Relaxed structures from a DFT study of Sn on Y's site in YF3 (Pnma)

They can include metastable forms and reference structures, such as a clean host or a free molecule. Learned potentials proposed many of the starting structures, and made any amorphous part.

A periodic cell (F72SnY23, charge +1), relaxed in r2SCAN:
96
Lattice="6.3732 -6.8609 4.3766 -6.3732 -6.8609 -4.3766 6.3732 0 -8.7532" pbc="T T T"
F 1.995 -6.356 -11.559
Y 2.337 -8.598 -10.673
F 1.07 -7.297 -9.298
F 3.017 -5.144 -9.163
Y 5.55 -8.559 -9.032
Y 5.551 -1.732 -9.031
Y 0.831 -5.144 -8.465
F 3.36 -8.596 -8.354
F 5.319 -6.421 -8.255
F 5.319 -3.868 -8.255
F 5.531 -13.225 -8.188
F 5.533 -10.791 -8.189
F -1.063 -6.433 -8.234
F 8.367 -10.795 -7.184
F 2.134 -10.731 -7.074
F 2.139 -6.426 -7.093
F 8.532 -6.412 -7.075
F 2.14 -3.862 -7.093
F 8.532 -3.877 -7.075
F 0.137 -8.558 -6.962
F 6.524 -8.554 -6.969
F 6.527 -1.736 -6.97
Y 4.044 -12.005 -6.829
Y 4.032 -5.145 -6.823
Y 2.349 -8.567 -6.302
Y 8.708 -8.552 -6.298
Y 2.347 -1.723 -6.302
F -0.168 -5.144 -6.182
F 6.248 -5.144 -6.194
F 6.233 -12.007 -6.136
F 4.264 -9.858 -6.08
F 4.263 -0.433 -6.079
F -2.163 -7.269 -6.023
F 4.248 -7.289 -6.043
F 4.248 -3 -6.043
F 7.443 -9.854 -4.922
F 1.036 -9.839 -4.926
F 1.029 -7.286 -4.895
F 7.441 -7.284 -4.9
F -5.296 -7.214 -4.928
F 1.029 -3.003 -4.895
F 7.44 -3.006 -4.9
F 3.083 -12.005 -4.781
F -3.586 -5.144 -4.844
F 3.033 -5.144 -4.76
Y 5.539 -8.573 -4.655
F 9.503 -5.145 -4.708
Y 5.54 -1.717 -4.653
Y -0.85 -8.567 -4.639
Y 0.868 -12.005 -4.188
Y 0.815 -5.145 -4.109
Y 7.217 -5.145 -4.099
F -3.049 -8.564 -3.964
F 3.331 -8.575 -4.003
F 9.733 -8.555 -3.978
F 3.331 -1.715 -4.003
F 5.311 -10.716 -3.858
F 5.321 -6.426 -3.85
F 5.321 -3.863 -3.85
F -0.997 -10.735 -3.773
F -1.113 -6.41 -3.846
F -1.112 -3.878 -3.845
F 2.125 -13.297 -2.784
F 2.125 -10.714 -2.784
F 2.12 -6.428 -2.711
F 8.508 -6.419 -2.698
F 2.121 -3.861 -2.711
F 6.51 -8.591 -2.587
Y 4.005 -12.005 -2.507
F 0.114 -8.549 -2.539
Y 4.007 -5.145 -2.472
F 0.114 -1.74 -2.54
Y -2.363 -5.145 -2.419
Y 2.352 -8.582 -1.943
Y 2.352 -1.708 -1.942
F -0.159 -5.145 -1.798
F 6.219 -5.145 -1.816
F -2.211 -7.28 -1.666
F -2.212 -3.01 -1.666
F -0.054 -12.007 -1.601
F -2.117 -9.878 -1.609
F 4.21 -9.882 -1.646
F 4.236 -7.294 -1.638
F 4.236 -2.996 -1.637
F 1.077 -9.935 -0.552
F 1.079 -7.316 -0.508
F 7.41 -7.31 -0.549
F 1.079 -2.974 -0.509
F 3.068 -5.144 -0.374
Y 5.524 -8.583 -0.264
Sn 0.86 -12.008 0.248
Y 0.854 -5.145 0.27
F 3.326 -8.586 0.413
F 5.377 -6.417 0.604
Y 4.044 -5.145 1.938
F 4.256 -7.276 2.767

A periodic cell (F72SnY23, charge -1), relaxed in r2SCAN:
96
Lattice="6.3732 -6.8609 4.3766 -6.3732 -6.8609 -4.3766 6.3732 0 -8.7532" pbc="T T T"
F 2.229 -6.476 -11.399
Y 2.372 -8.571 -10.659
F 1.052 -7.297 -9.26
F 3.07 -5.146 -9.103
Y 5.538 -8.584 -9
Y 5.537 -1.707 -9
Y 0.836 -5.146 -8.47
F 3.306 -8.557 -8.373
F 5.182 -10.654 -8.207
F -1.047 -6.446 -8.174
F 5.32 -6.429 -8.2
F 5.321 -3.862 -8.2
F 2.152 -10.724 -7.103
F 2.135 -6.43 -7.082
F 8.496 -6.439 -7.11
F 2.135 -3.861 -7.082
F 8.496 -3.852 -7.11
F 8.603 -10.675 -7.021
F 0.15 -8.595 -6.943
F 6.514 -8.564 -6.92
F 6.515 -1.728 -6.92
Y 4.048 -12.007 -6.825
Y 4.022 -5.146 -6.836
Y 2.358 -8.583 -6.293
Y 8.746 -8.581 -6.282
Y 2.359 -1.708 -6.293
F -0.122 -5.146 -6.167
F 6.231 -5.146 -6.167
F 6.12 -12.007 -6.026
F 4.226 -9.849 -5.991
F -2.125 -7.312 -6.028
F 4.24 -7.295 -6.034
F 4.24 -2.998 -6.033
F 4.226 -0.444 -5.991
F 1.074 -9.871 -4.903
F 7.425 -9.855 -4.883
F 1.079 -7.3 -4.915
F 7.434 -7.293 -4.896
F 1.079 -2.991 -4.915
F 7.434 -2.998 -4.896
F 3.058 -5.146 -4.768
F 9.366 -5.145 -4.836
F 3.042 -12.006 -4.744
Y -0.825 -8.579 -4.652
F -3.096 -5.145 -4.712
Y 5.545 -8.578 -4.643
Y 5.544 -1.714 -4.643
Y 0.831 -12.007 -4.083
Y 0.852 -5.146 -4.111
Y 7.222 -5.146 -4.107
F -3.022 -8.604 -3.987
F 3.333 -8.566 -3.979
F 9.679 -8.596 -3.997
F 3.333 -1.726 -3.979
F -1.082 -10.716 -3.918
F 5.322 -6.427 -3.855
F 5.323 -3.865 -3.855
F 5.326 -10.706 -3.797
F 11.556 -6.498 -3.831
F -0.997 -6.445 -3.831
F -0.996 -3.847 -3.831
F 2.143 -13.287 -2.682
F 2.143 -10.726 -2.682
F 2.147 -6.42 -2.728
F 8.525 -6.428 -2.727
F 2.147 -3.871 -2.728
F 0.172 -8.591 -2.617
F 6.524 -8.558 -2.566
F 0.173 -1.7 -2.617
Y -2.331 -5.146 -2.463
Y 4.039 -5.146 -2.457
Y 4.032 -12.007 -2.437
F -0.181 -12.007 -1.982
Y 2.353 -8.559 -1.915
Y 2.353 -1.732 -1.915
F -0.132 -5.146 -1.795
F 6.25 -5.146 -1.817
F -2.125 -9.858 -1.687
F 4.248 -9.842 -1.651
F 4.248 -7.29 -1.685
F 4.247 -3.003 -1.684
F -2.066 -7.309 -1.644
F -2.065 -2.983 -1.644
F 1.04 -7.245 -0.557
F 1.039 -3.047 -0.557
F 1.065 -9.725 -0.515
F 7.448 -7.281 -0.526
F 1.066 -0.567 -0.515
F 3.041 -5.146 -0.397
Y 5.548 -8.574 -0.275
Sn 0.885 -12.008 0.201
Y 0.828 -5.146 0.274
F 3.351 -8.55 0.389
F 5.291 -6.436 0.458
Y 4.01 -5.146 1.879
F 4.248 -7.295 2.69

A periodic cell (F72SnY23, charge -3), relaxed in r2SCAN:
96
Lattice="6.3732 -6.8609 4.3766 -6.3732 -6.8609 -4.3766 6.3732 0 -8.7532" pbc="T T T"
F 2.197 -6.523 -11.35
Y 2.363 -8.572 -10.655
F 0.975 -7.302 -9.282
F 3.057 -5.139 -9.105
Y 5.536 -8.439 -9.02
Y 5.536 -1.841 -9.022
Y 0.814 -5.141 -8.533
F 3.191 -8.413 -8.446
F 5.326 -6.377 -8.194
F 5.328 -3.901 -8.193
F -1.02 -6.449 -8.134
F 4.962 -10.13 -7.899
Y 4.105 -12.001 -7.059
F 2.126 -10.715 -7.117
F 2.094 -6.41 -7.109
F 8.605 -6.409 -7.067
F 2.092 -3.872 -7.109
F 8.605 -3.873 -7.067
F 8.572 -10.619 -6.973
F 0.116 -8.625 -6.962
F 6.547 -8.407 -6.906
Y 3.981 -5.141 -6.866
F 6.548 -1.865 -6.905
Y 2.33 -8.577 -6.352
Y 2.328 -1.702 -6.357
Y 8.733 -8.573 -6.281
F 6.212 -5.14 -6.157
F 4.202 -7.288 -6.078
F -0.128 -5.138 -6.147
F 4.202 -2.988 -6.082
F 6.045 -12.01 -6.03
F -2.098 -7.335 -6.024
F 4.066 -9.837 -5.788
F 4.055 -0.439 -5.768
F 1.073 -7.301 -4.966
F 1.075 -2.979 -4.965
F 1.079 -9.848 -4.941
F 7.34 -9.843 -4.912
F 7.41 -7.273 -4.866
F 7.409 -3.008 -4.867
F 3.071 -11.998 -4.764
F 3.028 -5.138 -4.797
F 9.293 -5.139 -4.763
Y 5.495 -8.569 -4.654
F -2.859 -5.139 -4.749
Y 5.496 -1.711 -4.652
Y -0.825 -8.588 -4.643
Y 0.928 -12 -4.228
F 9.553 -8.743 -4.079
Y 0.822 -5.141 -4.104
Y 7.165 -5.14 -4.09
F -3.035 -8.58 -3.997
F -1.057 -10.708 -3.912
F 3.35 -8.456 -3.898
F 5.268 -6.419 -3.882
F 5.268 -3.862 -3.882
F 3.353 -1.835 -3.89
F 5.349 -10.696 -3.763
F -0.952 -6.472 -3.81
F -0.951 -3.809 -3.813
F 11.296 -7.032 -3.513
F 2.205 -13.332 -2.751
F 2.209 -10.67 -2.752
F 2.118 -6.427 -2.758
F 2.115 -3.855 -2.755
F 8.499 -6.426 -2.742
F 0.214 -8.544 -2.648
F 6.489 -8.519 -2.588
Y -2.43 -5.141 -2.56
F 0.213 -1.736 -2.647
Y 4.029 -12.001 -2.457
Y 3.983 -5.141 -2.477
F 0.107 -11.993 -2.225
Y 2.363 -8.569 -1.886
F 6.226 -5.141 -1.873
Y 2.361 -1.712 -1.883
F -0.157 -5.139 -1.764
F -2.06 -9.788 -1.653
F -2.059 -7.258 -1.688
F 4.239 -7.254 -1.658
F -2.055 -3.024 -1.69
F 4.236 -3.028 -1.656
F 4.278 -9.806 -1.649
F 7.452 -7.293 -0.566
F 0.946 -9.682 -0.548
F 1.092 -7.208 -0.53
F 2.952 -5.141 -0.531
F 1.092 -3.071 -0.527
F 0.943 -0.597 -0.544
Y 5.549 -8.554 -0.268
Sn 0.454 -12.006 -0.025
Y 0.906 -5.141 0.326
F 3.339 -8.561 0.378
F 5.319 -6.435 0.469
Y 4.24 -5.141 2.151
F 4.309 -7.358 2.721

A periodic cell (F72SnY23, charge -2, atomic moments summing to 0.6 μB), relaxed in r2SCAN:
96
Lattice="6.3732 -6.8609 4.3766 -6.3732 -6.8609 -4.3766 6.3732 0 -8.7532" pbc="T T T"
F 2.288 -6.47 -11.413
Y 2.352 -8.539 -10.666
F 1.008 -7.265 -9.266
F 3.039 -5.138 -9.064
Y 5.514 -8.583 -8.99
Y 5.513 -1.693 -8.989
F 3.248 -8.51 -8.401
Y 0.763 -5.138 -8.426
F 5.033 -10.559 -8.222
F 5.297 -6.42 -8.194
F 5.297 -3.857 -8.194
F -1.106 -6.456 -8.105
F 2.142 -10.708 -7.148
F 2.103 -6.422 -7.07
F 8.472 -6.439 -7.112
F 2.103 -3.853 -7.071
F 8.471 -3.836 -7.112
F 8.66 -10.665 -7.035
F 0.129 -8.577 -6.954
Y 4.071 -11.999 -6.868
F 6.491 -8.552 -6.913
Y 3.989 -5.138 -6.85
F 6.491 -1.724 -6.913
Y 2.341 -8.585 -6.317
Y 8.725 -8.597 -6.289
Y 2.343 -1.69 -6.317
F 6.21 -5.138 -6.175
F -0.136 -5.138 -6.133
F 4.19 -9.827 -5.967
F -2.155 -7.308 -5.966
F 4.216 -7.284 -6.044
F 4.217 -2.993 -6.044
F 4.191 -0.45 -5.967
F 6.004 -11.999 -5.893
F 1.045 -9.866 -4.953
F 7.382 -9.871 -4.889
F 1.1 -7.31 -4.929
F 7.407 -7.296 -4.907
F 9.321 -5.137 -4.889
F 1.1 -2.965 -4.93
F 7.406 -2.979 -4.906
F 2.974 -11.998 -4.843
F 3.064 -5.138 -4.768
Y -0.823 -8.573 -4.637
Y 5.516 -8.581 -4.642
Y 5.515 -1.696 -4.642
F -2.656 -5.134 -4.54
Y 0.832 -11.999 -4.121
Y 0.868 -5.138 -4.116
Y 7.211 -5.138 -4.122
F -1.097 -10.711 -3.951
F -3.03 -8.617 -3.983
F 9.622 -8.627 -4.024
F 3.333 -8.526 -3.96
F 3.334 -1.752 -3.959
F 5.309 -6.418 -3.862
F 5.309 -3.858 -3.862
F 11.407 -6.578 -3.845
F 5.268 -10.681 -3.729
F -0.861 -6.503 -3.717
F -0.858 -3.772 -3.715
F 2.153 -13.341 -2.796
F 2.153 -10.655 -2.795
F 8.515 -6.427 -2.771
F 2.149 -6.407 -2.727
F 2.149 -3.869 -2.727
F 0.186 -8.634 -2.622
F 6.502 -8.56 -2.577
F 0.188 -1.639 -2.622
Y 4.041 -5.138 -2.455
Y -2.282 -5.137 -2.393
Y 3.959 -11.999 -2.339
F -0.222 -11.999 -2.043
Y 2.344 -8.542 -1.906
Y 2.344 -1.734 -1.906
F 6.248 -5.137 -1.841
F -2.148 -9.835 -1.726
F 4.246 -7.28 -1.688
F -0.113 -5.139 -1.73
F 4.246 -2.998 -1.688
F 4.219 -9.828 -1.591
F -2.057 -7.309 -1.627
F -2.056 -2.967 -1.626
F 7.42 -7.271 -0.578
F 1.026 -7.223 -0.56
F 1.025 -3.054 -0.561
F 1.048 -9.669 -0.492
F 1.048 -0.608 -0.491
F 3.029 -5.138 -0.394
Y 5.551 -8.563 -0.26
Sn 1.079 -11.999 -0.023
Y 0.812 -5.138 0.299
F 3.344 -8.522 0.393
F 5.276 -6.424 0.425
Y 3.991 -5.138 1.862
F 4.226 -7.302 2.65

A periodic cell (F72SnY23, atomic moments summing to 1 μB), relaxed in r2SCAN:
96
Lattice="6.3732 -6.8609 4.3766 -6.3732 -6.8609 -4.3766 6.3732 0 -8.7532" pbc="T T T"
F 2.134 -6.426 -11.475
Y 2.347 -8.579 -10.67
F 1.059 -7.296 -9.28
F 3.044 -5.145 -9.133
Y 5.539 -8.572 -9.021
Y 5.538 -1.718 -9.021
Y 0.83 -5.144 -8.473
F 3.335 -8.579 -8.361
F 5.339 -10.721 -8.221
F -1.057 -6.441 -8.205
F 5.321 -6.425 -8.228
F 5.322 -3.865 -8.227
F 2.135 -10.724 -7.09
F 8.508 -10.724 -7.098
F 2.134 -6.428 -7.088
F 8.51 -6.423 -7.093
F 2.134 -3.861 -7.088
F 8.51 -3.866 -7.093
F 0.141 -8.577 -6.954
F 6.517 -8.564 -6.951
F 6.517 -1.725 -6.951
Y 4.039 -12.006 -6.834
Y 4.022 -5.145 -6.832
Y 2.35 -8.574 -6.299
Y 8.721 -8.572 -6.294
Y 2.351 -1.715 -6.299
F -0.151 -5.145 -6.174
F 6.234 -5.145 -6.18
F 6.16 -12.005 -6.079
F 4.239 -9.851 -6.039
F -2.145 -7.293 -6.029
F 4.242 -7.29 -6.038
F 4.242 -3.001 -6.037
F 4.239 -0.439 -6.039
F 1.051 -9.854 -4.911
F 7.432 -9.855 -4.903
F -5.308 -7.305 -4.917
F 1.047 -7.291 -4.903
F 7.433 -7.289 -4.903
F 1.047 -2.998 -4.904
F 7.433 -3.001 -4.903
F 3.056 -12.005 -4.766
F -3.351 -5.145 -4.785
F 3.044 -5.145 -4.761
F 9.43 -5.144 -4.762
Y 5.541 -8.576 -4.652
Y 5.541 -1.714 -4.652
Y -0.841 -8.574 -4.645
Y 0.848 -12.006 -4.129
Y 0.828 -5.144 -4.11
Y 7.217 -5.145 -4.105
F -3.039 -8.585 -3.979
F 3.329 -8.569 -3.993
F 9.708 -8.572 -3.985
F 3.329 -1.721 -3.993
F 5.321 -6.427 -3.85
F 5.322 -3.863 -3.85
F -1.044 -10.728 -3.838
F 5.316 -10.709 -3.828
F -1.069 -6.423 -3.846
F 11.712 -6.429 -3.845
F -1.068 -3.866 -3.846
F 2.133 -13.292 -2.735
F 2.133 -10.719 -2.735
F 2.131 -6.425 -2.72
F 8.508 -6.425 -2.713
F 2.131 -3.864 -2.72
F 0.137 -8.567 -2.574
F 6.515 -8.574 -2.577
F 0.138 -1.722 -2.574
Y 4.018 -12.006 -2.482
Y 4.022 -5.145 -2.466
Y -2.354 -5.145 -2.44
Y 2.352 -8.572 -1.933
Y 2.352 -1.718 -1.934
F -0.122 -12.006 -1.794
F -0.141 -5.145 -1.802
F 6.23 -5.145 -1.808
F -2.131 -9.862 -1.655
F 4.228 -9.858 -1.652
F -2.14 -7.293 -1.655
F 4.24 -7.29 -1.659
F -2.141 -2.997 -1.655
F 4.239 -3.001 -1.659
F 1.065 -9.846 -0.541
F 1.06 -7.292 -0.53
F 7.425 -7.297 -0.534
F 1.06 -2.998 -0.53
F 3.047 -5.145 -0.392
Y 5.532 -8.576 -0.267
Sn 0.865 -12.006 0.201
Y 0.84 -5.145 0.27
F 3.334 -8.567 0.398
F 5.329 -6.423 0.538
Y 4.021 -5.145 1.918
F 4.242 -7.29 2.722

A periodic cell (F144SnY47, charge +1), relaxed in r2SCAN:
192
Lattice="0 -13.7217 0 12.7464 -6.8609 0 0 -6.8609 13.1298" pbc="T T T"
Sn 0.849 -12.007 0.242
Y 7.19 -12.006 0.273
Y 0.842 -5.146 0.263
Y 7.217 -5.146 0.282
F 3.307 -15.405 0.388
F 9.723 -15.446 0.398
F 3.308 -8.608 0.388
F 9.722 -8.566 0.398
F 5.258 -13.27 0.518
F 11.7 -13.289 0.516
F 5.258 -10.742 0.518
F 11.7 -10.724 0.517
F 5.32 -6.429 0.523
F 5.32 -3.861 0.525
F 11.896 -20.08 0.581
F 11.897 -17.656 0.582
F 1.976 -13.212 1.577
F 1.976 -10.801 1.577
F 8.508 -17.584 1.677
F 8.494 -13.288 1.663
F 8.493 -10.725 1.664
F 2.129 -6.424 1.66
F 8.508 -6.428 1.677
F 2.129 -3.868 1.66
F 6.487 -15.411 1.811
F 0.139 -8.567 1.787
F 6.487 -8.602 1.811
F 0.14 -1.724 1.787
Y 10.39 -12.006 1.914
Y 4.03 -5.146 1.916
Y 10.403 -18.868 1.96
Y 4.003 -12.006 1.95
Y 2.321 -15.459 2.451
Y 8.715 -15.431 2.463
Y 2.321 -8.554 2.45
Y 8.715 -8.582 2.463
F 12.577 -18.867 2.648
F 6.199 -12.007 2.569
F 12.601 -12.007 2.567
F 6.235 -5.146 2.568
F 4.231 -16.707 2.702
F 10.63 -16.718 2.683
F 10.609 -14.153 2.712
F 4.15 -14.131 2.696
F 4.151 -9.882 2.696
F 10.609 -9.859 2.711
F 4.231 -7.306 2.702
F 10.63 -7.295 2.684
F 7.42 -16.712 3.849
F 1.052 -14.153 3.833
F 1.052 -9.861 3.832
F 1.043 -7.292 3.847
F 7.42 -7.3 3.849
F 1.043 -3 3.847
F 7.416 -14.146 3.854
F 7.416 -9.866 3.854
F 9.421 -18.867 3.996
F 3.003 -12.006 3.965
F 9.409 -12.006 3.988
F 3.041 -5.145 3.984
Y 5.525 -15.433 4.102
Y 11.901 -15.439 4.113
Y 5.525 -8.579 4.102
Y 11.901 -8.575 4.113
Y 7.211 -18.867 4.649
Y 0.828 -5.146 4.641
Y 0.816 -12.007 4.675
Y 7.204 -12.007 4.654
F 3.319 -15.441 4.751
F 9.699 -15.44 4.758
F 3.319 -8.571 4.752
F 9.699 -8.575 4.758
F 11.676 -20.158 4.915
F 5.318 -17.582 4.888
F 11.676 -17.577 4.915
F 5.293 -13.284 4.881
F 11.684 -13.291 4.903
F 5.294 -10.729 4.881
F 11.684 -10.722 4.904
F 5.317 -6.431 4.887
F 8.509 -20.152 6.04
F 2.126 -17.59 6.039
F 8.508 -17.584 6.041
F 2.134 -13.289 6.038
F 8.507 -13.29 6.044
F 2.134 -10.723 6.038
F 8.507 -10.724 6.045
F 2.126 -6.423 6.038
F 0.14 -15.43 6.173
F 6.515 -15.428 6.177
F 0.14 -8.584 6.173
F 6.516 -8.585 6.177
Y 4.029 -18.868 6.27
Y 10.393 -18.868 6.313
Y 4.021 -12.007 6.308
Y 10.386 -12.007 6.29
Y 2.351 -15.434 6.827
Y 8.726 -15.435 6.838
Y 2.351 -8.579 6.827
Y 8.727 -8.579 6.838
F 6.234 -18.868 6.943
F 6.234 -12.008 6.944
F 12.594 -12.008 6.94
F 12.602 -18.868 6.958
F 10.61 -21.024 7.109
F 4.242 -16.716 7.078
F 10.61 -16.712 7.108
F 4.245 -14.152 7.087
F 10.622 -14.141 7.122
F 4.245 -9.86 7.086
F 10.623 -9.874 7.122
F 4.242 -7.297 7.079
F 7.438 -21.021 8.231
F 1.047 -16.712 8.207
F 7.437 -16.715 8.231
F 1.055 -14.158 8.237
F 7.442 -14.15 8.241
F 1.056 -9.856 8.236
F 7.441 -9.863 8.24
F 1.047 -7.301 8.207
F 3.08 -18.867 8.348
F 9.422 -18.868 8.383
F 3.046 -12.007 8.376
F 9.443 -12.007 8.396
Y 11.912 -22.296 8.495
Y 5.543 -15.434 8.474
Y 11.912 -15.439 8.494
Y 5.543 -8.58 8.474
Y 0.874 -5.146 8.944
Y 7.215 -18.868 9.021
Y 0.839 -12.007 9.03
Y 7.216 -12.007 9.033
F 3.334 -15.439 9.133
F 3.334 -8.576 9.133
F 9.717 -22.316 9.172
F 9.717 -15.42 9.172
F 5.325 -20.155 9.271
F 11.695 -20.152 9.294
F 5.325 -17.582 9.27
F 11.695 -17.582 9.294
F 5.325 -13.29 9.284
F 5.325 -10.725 9.283
F 11.754 -24.463 9.36
F 11.753 -13.272 9.359
F 2.129 -20.154 10.355
F 8.503 -20.151 10.429
F 2.129 -17.582 10.356
F 8.502 -17.584 10.429
F 2.133 -13.291 10.423
F 8.52 -13.281 10.447
F 2.133 -10.723 10.425
F 8.52 -10.732 10.447
F 6.512 -22.295 10.566
Y 4.018 -18.868 10.61
F 0.138 -15.445 10.584
F 6.512 -15.438 10.566
F 0.137 -8.569 10.584
Y 10.395 -18.867 10.682
Y 4.029 -12.007 10.674
Y 10.397 -12.006 10.69
Y 8.721 -22.297 11.229
Y 2.356 -15.447 11.189
Y 8.721 -15.437 11.229
Y 2.355 -8.567 11.189
F 6.21 -18.868 11.33
F 12.61 -18.867 11.334
F 6.24 -12.007 11.335
F 12.685 -25.728 11.522
F 10.632 -23.612 11.532
F 4.217 -20.984 11.474
F 10.614 -21.026 11.476
F 4.218 -16.751 11.472
F 10.614 -16.709 11.476
F 4.234 -14.169 11.47
F 10.632 -14.123 11.531
F 4.234 -9.844 11.47
F 7.432 -23.575 12.624
F 7.407 -21.012 12.62
F 1.073 -16.811 12.581
F 7.407 -16.723 12.619
F 1.071 -14.189 12.614
F 7.433 -14.16 12.624
F 1.07 -9.824 12.614
F 1.073 -7.201 12.582
F 2.793 -18.867 12.668
F 3.048 -12.006 12.747
F 9.41 -18.867 12.751
F 9.495 -12.006 12.809
Y 5.522 -22.295 12.861
Y 11.926 -22.287 12.856
Y 5.523 -15.439 12.861
Y 11.925 -15.448 12.856

A periodic cell (F144SnY47, charge -1), relaxed in r2SCAN:
192
Lattice="0 -13.7217 0 12.7464 -6.8609 0 0 -6.8609 13.1298" pbc="T T T"
Sn 0.887 -12.007 0.204
Y 7.221 -12.006 0.276
Y 0.835 -5.146 0.289
Y 7.213 -5.145 0.277
F 3.356 -15.468 0.402
F 9.678 -15.417 0.381
F 9.678 -8.596 0.382
F 3.355 -8.545 0.403
F 11.547 -17.506 0.533
F 11.682 -13.285 0.538
F 11.682 -10.728 0.538
F 11.548 -6.506 0.533
F 5.325 -6.425 0.536
F 5.325 -3.865 0.537
F 5.376 -13.31 0.564
F 5.376 -10.703 0.565
F 8.507 -17.585 1.663
F 2.23 -13.337 1.739
F 8.509 -13.287 1.672
F 2.232 -10.677 1.739
F 8.508 -10.725 1.673
F 2.138 -6.426 1.68
F 8.508 -6.427 1.662
F 2.138 -3.866 1.68
F 6.533 -15.458 1.811
F 0.138 -8.557 1.836
F 6.533 -8.554 1.811
F 0.138 -1.735 1.836
Y 10.42 -18.867 1.911
Y 4.041 -12.007 1.928
Y 10.397 -12.006 1.93
Y 4.026 -5.146 1.926
Y 2.364 -15.433 2.476
Y 8.729 -15.441 2.465
Y 2.364 -8.581 2.476
Y 8.729 -8.571 2.465
F 6.254 -12.007 2.598
F 12.606 -12.006 2.588
F 6.234 -5.145 2.591
F 12.493 -18.867 2.727
F 4.25 -16.732 2.736
F 4.298 -14.175 2.745
F 10.611 -14.148 2.727
F 10.611 -9.864 2.727
F 4.299 -9.838 2.745
F 4.25 -7.281 2.736
F 10.593 -16.708 2.763
F 10.593 -7.305 2.763
F 7.437 -16.722 3.866
F 1.058 -14.166 3.885
F 7.436 -14.159 3.861
F 7.436 -9.852 3.861
F 1.058 -9.848 3.884
F 1.065 -7.289 3.874
F 7.437 -7.289 3.865
F 1.065 -3.003 3.874
F 9.421 -18.867 4.01
F 3.069 -12.006 4.037
F 9.422 -12.006 4.006
F 3.053 -5.146 4.011
Y 5.548 -15.442 4.12
Y 11.914 -15.439 4.113
Y 5.549 -8.57 4.12
Y 11.914 -8.575 4.114
Y 7.22 -18.867 4.656
Y 0.836 -12.007 4.662
Y 7.211 -12.006 4.658
Y 0.841 -5.146 4.662
F 3.338 -15.442 4.783
F 9.7 -15.427 4.783
F 3.339 -8.571 4.782
F 9.7 -8.586 4.783
F 5.328 -17.588 4.923
F 5.335 -13.293 4.927
F 11.695 -13.287 4.906
F 5.335 -10.72 4.928
F 11.695 -10.726 4.906
F 5.328 -6.425 4.922
F 11.697 -20.169 4.957
F 11.697 -17.567 4.956
F 8.501 -13.286 6.048
F 8.501 -10.727 6.048
F 8.502 -20.15 6.053
F 2.139 -17.586 6.056
F 8.502 -17.585 6.054
F 2.133 -13.293 6.062
F 2.133 -10.72 6.061
F 2.139 -6.427 6.056
F 0.143 -15.45 6.2
F 6.514 -15.443 6.193
F 0.143 -8.564 6.199
F 6.514 -8.569 6.193
Y 4.026 -18.867 6.314
Y 10.395 -18.868 6.301
Y 4.022 -12.006 6.297
Y 10.401 -12.007 6.301
Y 8.721 -15.438 6.844
Y 8.721 -8.576 6.844
Y 2.352 -15.437 6.851
F 12.613 -12.007 6.947
Y 2.352 -8.576 6.851
F 6.233 -18.868 6.966
F 12.607 -18.868 6.971
F 6.229 -12.007 6.965
F 10.606 -21.013 7.107
F 4.244 -16.722 7.104
F 10.606 -16.723 7.107
F 4.244 -14.156 7.102
F 10.606 -14.163 7.073
F 4.244 -9.856 7.101
F 10.606 -9.851 7.073
F 4.244 -7.29 7.104
F 7.424 -21.013 8.237
F 1.062 -16.723 8.245
F 7.423 -16.722 8.236
F 1.055 -14.154 8.236
F 7.418 -14.155 8.227
F 1.055 -9.86 8.235
F 7.417 -9.858 8.226
F 1.062 -7.291 8.245
F 3.04 -18.867 8.385
F 9.415 -18.867 8.373
F 3.048 -12.006 8.372
F 9.398 -12.007 8.358
Y 11.908 -22.299 8.484
Y 5.535 -15.439 8.493
Y 11.908 -15.436 8.483
Y 5.535 -8.574 8.493
Y 0.823 -18.868 9.049
Y 7.21 -18.868 9.035
Y 0.836 -12.007 9.034
Y 7.201 -12.007 9.026
F 9.691 -22.294 9.131
F 3.329 -15.437 9.143
F 9.691 -15.442 9.131
F 3.329 -8.578 9.143
F 11.652 -24.437 9.215
F 11.652 -13.299 9.215
F 5.32 -20.15 9.291
F 11.689 -20.147 9.278
F 5.32 -17.587 9.29
F 11.689 -17.588 9.279
F 5.315 -13.29 9.286
F 5.315 -10.725 9.285
F 8.509 -20.149 10.418
F 8.508 -17.585 10.418
F 2.142 -13.286 10.414
F 8.491 -13.296 10.401
F 2.141 -10.729 10.415
F 8.49 -10.717 10.401
F 2.139 -20.151 10.451
F 2.138 -17.585 10.452
F 0.143 -15.421 10.536
F 0.143 -8.593 10.536
F 6.52 -22.299 10.556
F 6.52 -15.434 10.556
Y 10.381 -12.006 10.648
Y 4.026 -18.868 10.697
Y 10.399 -18.867 10.674
Y 4.025 -12.007 10.681
F 12.555 -25.728 11.153
Y 8.728 -22.299 11.214
Y 2.349 -15.422 11.225
Y 8.728 -15.436 11.214
Y 2.349 -8.592 11.225
F 6.243 -18.868 11.333
F 12.601 -18.867 11.326
F 6.232 -12.007 11.33
F 10.61 -23.563 11.43
F 10.61 -14.17 11.43
F 4.255 -21.037 11.472
F 10.616 -21.008 11.47
F 4.256 -16.698 11.473
F 10.615 -16.726 11.47
F 4.251 -14.145 11.474
F 4.251 -9.869 11.473
F 7.425 -23.583 12.6
F 7.44 -21.017 12.599
F 7.439 -16.718 12.598
F 1.061 -16.575 12.622
F 7.426 -14.152 12.6
F 1.05 -14.1 12.597
F 1.05 -9.912 12.598
F 1.062 -7.438 12.621
F 9.422 -18.867 12.749
F 9.371 -12.006 12.697
F 3.282 -18.868 12.797
F 3.053 -12.006 12.756
Y 5.545 -22.298 12.872
Y 11.904 -22.3 12.874
Y 5.546 -15.437 12.872
Y 11.904 -15.435 12.875
